Relaxed structures: ZnSnAs2

In ZnSnAs2, one Sn atom in 8 was replaced by Ti, Pd or Pt. All runs used one cell of 32 atoms, in which the atoms and the lattice relaxed.

ZnSnAs2 (I-42d), relaxed in PBE0-1/3+SOC:
{"group": "I-42d", "cell": {"a": 5.861, "c": 11.741}, "sites": [["As", "8d", 0.2316, 0.25, 0.125], ["Sn", "4b", 0, 0, 0.5], ["Zn", "4a", 0, 0, 0]]}

Ti substituting for Sn in ZnSnAs2 (I-42d), 1 in 8, relaxed in r2SCAN:
{"group": "I-4", "cell": {"a": 8.281, "c": 23.36}, "sites": [["As", "8g", 0.0091, 0.2506, 0.8092], ["As", "8g", 0.011, 0.7396, 0.0635], ["As", "8g", 0.0126, 0.2375, 0.3122], ["As", "8g", 0.0127, 0.7374, 0.5623], ["Sn", "2a", 0, 0, 0], ["Sn", "2b", 0, 0, 0.5], ["Sn", "2c", 0, 0.5, 0.25], ["Sn", "8g", 0.248, 0.251, 0.6259], ["Ti", "2d", 0, 0.5, 0.75], ["Zn", "4e", 0, 0, 0.2487], ["Zn", "4f", 0, 0.5, 0.0009], ["Zn", "8g", 0.2466, 0.2494, 0.8739]]}

Ti substituting for Sn in ZnSnAs2 (I-42d), 1 in 8, relaxed in PBEsol:
{"group": "I-4", "cell": {"a": 8.249, "c": 23.248}, "sites": [["As", "8g", 0.01, 0.2507, 0.8088], ["As", "8g", 0.0121, 0.7384, 0.0636], ["As", "8g", 0.0142, 0.2359, 0.312], ["As", "8g", 0.0143, 0.7361, 0.5624], ["Sn", "2a", 0, 0, 0], ["Sn", "2b", 0, 0, 0.5], ["Sn", "2c", 0, 0.5, 0.25], ["Sn", "8g", 0.2476, 0.2508, 0.626], ["Ti", "2d", 0, 0.5, 0.75], ["Zn", "4e", 0, 0, 0.2483], ["Zn", "4f", 0, 0.5, 0.001], ["Zn", "8g", 0.2459, 0.2491, 0.8738]]}

Ti substituting for Sn in ZnSnAs2 (I-42d), 1 in 8, relaxed in r2SCAN+rVV10:
{"group": "I-4", "cell": {"a": 8.246, "c": 23.259}, "sites": [["As", "8g", 0.0094, 0.2503, 0.8092], ["As", "8g", 0.0113, 0.7393, 0.0635], ["As", "8g", 0.0129, 0.2371, 0.3122], ["As", "8g", 0.0131, 0.7371, 0.5623], ["Sn", "2a", 0, 0, 0], ["Sn", "2b", 0, 0, 0.5], ["Sn", "2c", 0, 0.5, 0.25], ["Sn", "8g", 0.2479, 0.2509, 0.6259], ["Ti", "2d", 0, 0.5, 0.75], ["Zn", "4e", 0, 0, 0.2486], ["Zn", "4f", 0, 0.5, 0.001], ["Zn", "8g", 0.2466, 0.2494, 0.8739]]}

Ti substituting for Sn in ZnSnAs2 (I-42d), 1 in 8, relaxed in HSE06:
{"group": "I-4", "cell": {"a": 8.304, "c": 23.439}, "sites": [["As", "8g", 0.0071, 0.2521, 0.8093], ["As", "8g", 0.0094, 0.7415, 0.0636], ["As", "8g", 0.0109, 0.2393, 0.3122], ["As", "8g", 0.0111, 0.739, 0.5623], ["Sn", "2a", 0, 0, 0], ["Sn", "2b", 0, 0, 0.5], ["Sn", "2c", 0, 0.5, 0.25], ["Sn", "8g", 0.2478, 0.2507, 0.6258], ["Ti", "2d", 0, 0.5, 0.75], ["Zn", "4e", 0, 0, 0.249], ["Zn", "4f", 0, 0.5, 0.0011], ["Zn", "8g", 0.2468, 0.2498, 0.8739]]}

Ti substituting for Sn in ZnSnAs2 (I-42d), 1 in 8, relaxed in PBE0-1/3+SOC:
{"group": "I-4", "cell": {"a": 8.271, "c": 23.365}, "sites": [["As", "8g", 0.0065, 0.2521, 0.8095], ["As", "8g", 0.0089, 0.742, 0.0635], ["As", "8g", 0.0102, 0.24, 0.3123], ["As", "8g", 0.0105, 0.7397, 0.5623], ["Sn", "2a", 0, 0, 0], ["Sn", "2b", 0, 0, 0.5], ["Sn", "2c", 0, 0.5, 0.25], ["Sn", "8g", 0.2478, 0.2506, 0.6257], ["Ti", "2d", 0, 0.5, 0.75], ["Zn", "4e", 0, 0, 0.2492], ["Zn", "4f", 0, 0.5, 0.0011], ["Zn", "8g", 0.2472, 0.2499, 0.874]]}

Pd substituting for Sn in ZnSnAs2 (I-42d), 1 in 8, relaxed in r2SCAN:
{"group": "I-4", "cell": {"a": 8.302, "c": 23.038}, "sites": [["As", "8g", 0.01, 0.2381, 0.313], ["As", "8g", 0.0105, 0.7359, 0.5626], ["As", "8g", 0.0121, 0.7415, 0.0645], ["As", "8g", 0.0157, 0.2497, 0.805], ["Pd", "2d", 0, 0.5, 0.75], ["Sn", "2a", 0, 0, 0], ["Sn", "2b", 0, 0, 0.5], ["Sn", "2c", 0, 0.5, 0.25], ["Sn", "8g", 0.2406, 0.7492, 0.8719], ["Zn", "4e", 0, 0, 0.2502], ["Zn", "4f", 0, 0.5, 0.0021], ["Zn", "8g", 0.2455, 0.2526, 0.8731]]}

Pd substituting for Sn in ZnSnAs2 (I-42d), 1 in 8, relaxed in PBEsol:
{"group": "I-4", "cell": {"a": 8.266, "c": 22.951}, "sites": [["As", "8g", 0.0108, 0.2361, 0.3128], ["As", "8g", 0.0119, 0.7345, 0.5626], ["As", "8g", 0.013, 0.7402, 0.0646], ["As", "8g", 0.0177, 0.2517, 0.8049], ["Pd", "2d", 0, 0.5, 0.75], ["Sn", "2a", 0, 0, 0], ["Sn", "2b", 0, 0, 0.5], ["Sn", "2c", 0, 0.5, 0.25], ["Sn", "8g", 0.2399, 0.7487, 0.8718], ["Zn", "4e", 0, 0, 0.2492], ["Zn", "4f", 0, 0.5, 0.0023], ["Zn", "8g", 0.2459, 0.2523, 0.8732]]}

Pd substituting for Sn in ZnSnAs2 (I-42d), 1 in 8, relaxed in r2SCAN+rVV10:
{"group": "I-4", "cell": {"a": 8.269, "c": 22.916}, "sites": [["As", "8g", 0.0102, 0.2379, 0.3131], ["As", "8g", 0.0106, 0.7354, 0.5626], ["As", "8g", 0.0124, 0.7413, 0.0646], ["As", "8g", 0.0165, 0.2495, 0.8048], ["Pd", "2d", 0, 0.5, 0.75], ["Sn", "2a", 0, 0, 0], ["Sn", "2b", 0, 0, 0.5], ["Sn", "2c", 0, 0.5, 0.25], ["Sn", "8g", 0.2401, 0.7492, 0.8718], ["Zn", "4e", 0, 0, 0.2503], ["Zn", "4f", 0, 0.5, 0.0023], ["Zn", "8g", 0.2453, 0.2527, 0.8732]]}

Pd substituting for Sn in ZnSnAs2 (I-42d), 1 in 8, relaxed in HSE06:
{"group": "I-4", "cell": {"a": 8.315, "c": 23.184}, "sites": [["As", "8g", 0.0086, 0.7373, 0.5626], ["As", "8g", 0.0088, 0.2406, 0.3132], ["As", "8g", 0.0105, 0.7434, 0.0645], ["As", "8g", 0.0132, 0.2502, 0.8052], ["Pd", "2d", 0, 0.5, 0.75], ["Sn", "2a", 0, 0, 0], ["Sn", "2b", 0, 0, 0.5], ["Sn", "2c", 0, 0.5, 0.25], ["Sn", "8g", 0.2415, 0.7493, 0.8721], ["Zn", "4e", 0, 0, 0.2514], ["Zn", "4f", 0, 0.5, 0.0022], ["Zn", "8g", 0.2452, 0.2528, 0.8732]]}

Pt substituting for Sn in ZnSnAs2 (I-42d), 1 in 8, relaxed in r2SCAN:
{"group": "I-4", "cell": {"a": 8.305, "c": 23.026}, "sites": [["As", "8g", 0.0099, 0.2383, 0.3129], ["As", "8g", 0.0102, 0.7357, 0.5626], ["As", "8g", 0.0123, 0.7419, 0.0647], ["As", "8g", 0.0162, 0.2511, 0.8045], ["Pt", "2d", 0, 0.5, 0.75], ["Sn", "2a", 0, 0, 0], ["Sn", "2b", 0, 0, 0.5], ["Sn", "2c", 0, 0.5, 0.25], ["Sn", "8g", 0.2408, 0.7492, 0.8719], ["Zn", "4e", 0, 0, 0.2504], ["Zn", "4f", 0, 0.5, 0.0023], ["Zn", "8g", 0.2461, 0.2531, 0.8732]]}

Pt substituting for Sn in ZnSnAs2 (I-42d), 1 in 8, relaxed in PBEsol:
{"group": "I-4", "cell": {"a": 8.269, "c": 22.961}, "sites": [["As", "8g", 0.0107, 0.2362, 0.3127], ["As", "8g", 0.0117, 0.7343, 0.5625], ["As", "8g", 0.0133, 0.7405, 0.0647], ["As", "8g", 0.0182, 0.2526, 0.8048], ["Pt", "2d", 0, 0.5, 0.75], ["Sn", "2a", 0, 0, 0], ["Sn", "2b", 0, 0, 0.5], ["Sn", "2c", 0, 0.5, 0.25], ["Sn", "8g", 0.2403, 0.7488, 0.8719], ["Zn", "4e", 0, 0, 0.2494], ["Zn", "4f", 0, 0.5, 0.0024], ["Zn", "8g", 0.2468, 0.2529, 0.8734]]}

Pt substituting for Sn in ZnSnAs2 (I-42d), 1 in 8, relaxed in r2SCAN+rVV10:
{"group": "I-4", "cell": {"a": 8.271, "c": 22.91}, "sites": [["As", "8g", 0.0101, 0.238, 0.313], ["As", "8g", 0.0104, 0.7352, 0.5626], ["As", "8g", 0.0126, 0.7417, 0.0647], ["As", "8g", 0.0169, 0.2507, 0.8044], ["Pt", "2d", 0, 0.5, 0.75], ["Sn", "2a", 0, 0, 0], ["Sn", "2b", 0, 0, 0.5], ["Sn", "2c", 0, 0.5, 0.25], ["Sn", "8g", 0.2403, 0.7493, 0.8718], ["Zn", "4e", 0, 0, 0.2505], ["Zn", "4f", 0, 0.5, 0.0025], ["Zn", "8g", 0.246, 0.2532, 0.8732]]}

Pt substituting for Sn in ZnSnAs2 (I-42d), 1 in 8, relaxed in HSE06:
{"group": "I-4", "cell": {"a": 8.32, "c": 23.168}, "sites": [["As", "8g", 0.0084, 0.7372, 0.5625], ["As", "8g", 0.0088, 0.2406, 0.3131], ["As", "8g", 0.0106, 0.7438, 0.0647], ["As", "8g", 0.0136, 0.252, 0.8047], ["Pt", "2d", 0, 0.5, 0.75], ["Sn", "2a", 0, 0, 0], ["Sn", "2b", 0, 0, 0.5], ["Sn", "2c", 0, 0.5, 0.25], ["Sn", "8g", 0.2417, 0.7492, 0.8721], ["Zn", "4e", 0, 0, 0.2514], ["Zn", "4f", 0, 0.5, 0.0024], ["Zn", "8g", 0.2458, 0.2533, 0.8733]]}
